Relaxed structures: HfGeO4

Biaxial strain was applied to HfGeO4 in the (001) plane. Positive strain is tensile. Indices refer to the conventional cell of the ordered crystal (Cmmm). The atoms and the rest of the lattice relaxed, so that the only stress is the imposed one.

HfGeO4 (Cmmm), relaxed in PBEsol (Quantum ESPRESSO):
{"group": "Cmmm", "cell": {"a": 6.506, "b": 6.641, "c": 3.051}, "sites": [["Ge", "2a", 0, 0, 0], ["Hf", "2c", 0, 0.5, 0.5], ["O", "4g", 0.2095, 0.5, 0], ["O", "4j", 0, 0.1845, 0.5]]}

HfGeO4 (Cmmm), relaxed in vdW-DF-cx (VASP):
{"group": "Cmmm", "cell": {"a": 6.504, "b": 6.635, "c": 3.052}, "sites": [["Ge", "2a", 0, 0, 0], ["Hf", "2c", 0, 0.5, 0.5], ["O", "4g", 0.2094, 0.5, 0], ["O", "4j", 0, 0.185, 0.5]]}

HfGeO4 (Cmmm), relaxed in rMS-RPBEl (VASP):
{"group": "Cmmm", "cell": {"a": 6.544, "b": 6.682, "c": 3.06}, "sites": [["Ge", "2a", 0, 0, 0], ["Hf", "2c", 0, 0.5, 0.5], ["O", "4g", 0.2087, 0.5, 0], ["O", "4j", 0, 0.1846, 0.5]]}

HfGeO4 (Cmmm), +1% biaxial strain in the (001) plane, relaxed in r2SCAN (VASP):
{"group": "Cmmm", "cell": {"a": 6.551, "b": 6.69, "c": 3.026}, "sites": [["Ge", "2a", 0, 0, 0], ["Hf", "2c", 0, 0.5, 0.5], ["O", "4g", 0.2095, 0.5, 0], ["O", "4j", 0, 0.1842, 0.5]]}

HfGeO4 (Cmmm), +1% biaxial strain in the (001) plane, relaxed in PBEsol (Quantum ESPRESSO):
{"group": "Cmmm", "cell": {"a": 6.572, "b": 6.708, "c": 3.032}, "sites": [["Ge", "2a", 0, 0, 0], ["Hf", "2c", 0, 0.5, 0.5], ["O", "4g", 0.2092, 0.5, 0], ["O", "4j", 0, 0.1843, 0.5]]}

HfGeO4 (Cmmm), +1% biaxial strain in the (001) plane, relaxed in vdW-DF-cx (VASP):
{"group": "Cmmm", "cell": {"a": 6.57, "b": 6.702, "c": 3.034}, "sites": [["Ge", "2a", 0, 0, 0], ["Hf", "2c", 0, 0.5, 0.5], ["O", "4g", 0.2091, 0.5, 0], ["O", "4j", 0, 0.1848, 0.5]]}

HfGeO4 (Cmmm), +1% biaxial strain in the (001) plane, relaxed in rMS-RPBEl (VASP):
{"group": "Cmmm", "cell": {"a": 6.61, "b": 6.749, "c": 3.043}, "sites": [["Ge", "2a", 0, 0, 0], ["Hf", "2c", 0, 0.5, 0.5], ["O", "4g", 0.208, 0.5, 0], ["O", "4j", 0, 0.1841, 0.5]]}

HfGeO4 (Cmmm), +1% biaxial strain in the (001) plane, relaxed in WC (SIESTA):
{"group": "Cmmm", "cell": {"a": 6.584, "b": 6.724, "c": 3.052}, "sites": [["Ge", "2a", 0, 0, 0], ["Hf", "2c", 0, 0.5, 0.5], ["O", "4g", 0.2067, 0.5, 0], ["O", "4j", 0, 0.1857, 0.5]]}

HfGeO4 (Cmmm), +2% biaxial strain in the (001) plane, relaxed in r2SCAN (VASP):
{"group": "Cmmm", "cell": {"a": 6.616, "b": 6.756, "c": 3.009}, "sites": [["Ge", "2a", 0, 0, 0], ["Hf", "2c", 0, 0.5, 0.5], ["O", "4g", 0.2091, 0.5, 0], ["O", "4j", 0, 0.1838, 0.5]]}

HfGeO4 (Cmmm), +2% biaxial strain in the (001) plane, relaxed in PBEsol (Quantum ESPRESSO):
{"group": "Cmmm", "cell": {"a": 6.637, "b": 6.774, "c": 3.015}, "sites": [["Ge", "2a", 0, 0, 0], ["Hf", "2c", 0, 0.5, 0.5], ["O", "4g", 0.2088, 0.5, 0], ["O", "4j", 0, 0.1838, 0.5]]}

HfGeO4 (Cmmm), +2% biaxial strain in the (001) plane, relaxed in vdW-DF-cx (VASP):
{"group": "Cmmm", "cell": {"a": 6.635, "b": 6.768, "c": 3.017}, "sites": [["Ge", "2a", 0, 0, 0], ["Hf", "2c", 0, 0.5, 0.5], ["O", "4g", 0.2087, 0.5, 0], ["O", "4j", 0, 0.1845, 0.5]]}

HfGeO4 (Cmmm), +2% biaxial strain in the (001) plane, relaxed in rMS-RPBEl (VASP):
{"group": "Cmmm", "cell": {"a": 6.676, "b": 6.816, "c": 3.028}, "sites": [["Ge", "2a", 0, 0, 0], ["Hf", "2c", 0, 0.5, 0.5], ["O", "4g", 0.2072, 0.5, 0], ["O", "4j", 0, 0.1834, 0.5]]}

HfGeO4 (Cmmm), +2% biaxial strain in the (001) plane, relaxed in WC (SIESTA):
{"group": "Cmmm", "cell": {"a": 6.649, "b": 6.791, "c": 3.034}, "sites": [["Ge", "2a", 0, 0, 0], ["Hf", "2c", 0, 0.5, 0.5], ["O", "4g", 0.2063, 0.5, 0], ["O", "4j", 0, 0.1854, 0.5]]}

HfGeO4 (Cmmm), +3% biaxial strain in the (001) plane, relaxed in r2SCAN (VASP):
{"group": "Cmmm", "cell": {"a": 6.681, "b": 6.822, "c": 2.994}, "sites": [["Ge", "2a", 0, 0, 0], ["Hf", "2c", 0, 0.5, 0.5], ["O", "4g", 0.2084, 0.5, 0], ["O", "4j", 0, 0.1831, 0.5]]}

HfGeO4 (Cmmm), +3% biaxial strain in the (001) plane, relaxed in PBEsol (Quantum ESPRESSO):
{"group": "Cmmm", "cell": {"a": 6.702, "b": 6.84, "c": 3.0}, "sites": [["Ge", "2a", 0, 0, 0], ["Hf", "2c", 0, 0.5, 0.5], ["O", "4g", 0.2081, 0.5, 0], ["O", "4j", 0, 0.1832, 0.5]]}

HfGeO4 (Cmmm), +3% biaxial strain in the (001) plane, relaxed in vdW-DF-cx (VASP):
{"group": "Cmmm", "cell": {"a": 6.7, "b": 6.835, "c": 3.001}, "sites": [["Ge", "2a", 0, 0, 0], ["Hf", "2c", 0, 0.5, 0.5], ["O", "4g", 0.2081, 0.5, 0], ["O", "4j", 0, 0.1839, 0.5]]}

HfGeO4 (Cmmm), +3% biaxial strain in the (001) plane, relaxed in rMS-RPBEl (VASP):
{"group": "Cmmm", "cell": {"a": 6.741, "b": 6.883, "c": 3.014}, "sites": [["Ge", "2a", 0, 0, 0], ["Hf", "2c", 0, 0.5, 0.5], ["O", "4g", 0.2063, 0.5, 0], ["O", "4j", 0, 0.1826, 0.5]]}

HfGeO4 (Cmmm), +3% biaxial strain in the (001) plane, relaxed in WC (SIESTA):
{"group": "Cmmm", "cell": {"a": 6.715, "b": 6.857, "c": 3.018}, "sites": [["Ge", "2a", 0, 0, 0], ["Hf", "2c", 0, 0.5, 0.5], ["O", "4g", 0.2056, 0.5, 0], ["O", "4j", 0, 0.1849, 0.5]]}

HfGeO4 (Cmmm), +3% biaxial strain in the (001) plane, other dimensions held, relaxed in r2SCAN (VASP):
{"group": "Cmmm", "cell": {"a": 6.681, "b": 6.822, "c": 3.044}, "sites": [["Ge", "2a", 0, 0, 0], ["Hf", "2c", 0, 0.5, 0.5], ["O", "4g", 0.2073, 0.5, 0], ["O", "4j", 0, 0.183, 0.5]]}

HfGeO4 (Cmmm), +3% biaxial strain in the (001) plane, other dimensions held, relaxed in PBEsol (Quantum ESPRESSO):
{"group": "Cmmm", "cell": {"a": 6.702, "b": 6.84, "c": 3.051}, "sites": [["Ge", "2a", 0, 0, 0], ["Hf", "2c", 0, 0.5, 0.5], ["O", "4g", 0.207, 0.5, 0], ["O", "4j", 0, 0.1831, 0.5]]}

HfGeO4 (Cmmm), +3% biaxial strain in the (001) plane, other dimensions held, relaxed in vdW-DF-cx (VASP):
{"group": "Cmmm", "cell": {"a": 6.7, "b": 6.835, "c": 3.053}, "sites": [["Ge", "2a", 0, 0, 0], ["Hf", "2c", 0, 0.5, 0.5], ["O", "4g", 0.2069, 0.5, 0], ["O", "4j", 0, 0.1837, 0.5]]}

HfGeO4 (Cmmm), +3% biaxial strain in the (001) plane, other dimensions held, relaxed in rMS-RPBEl (VASP):
{"group": "Cmmm", "cell": {"a": 6.741, "b": 6.883, "c": 3.06}, "sites": [["Ge", "2a", 0, 0, 0], ["Hf", "2c", 0, 0.5, 0.5], ["O", "4g", 0.2052, 0.5, 0], ["O", "4j", 0, 0.1827, 0.5]]}

HfGeO4 (Cmmm), +3% biaxial strain in the (001) plane, other dimensions held, relaxed in WC (SIESTA):
{"group": "Cmmm", "cell": {"a": 6.715, "b": 6.857, "c": 3.071}, "sites": [["Ge", "2a", 0, 0, 0], ["Hf", "2c", 0, 0.5, 0.5], ["O", "4g", 0.2043, 0.5, 0], ["O", "4j", 0, 0.1848, 0.5]]}
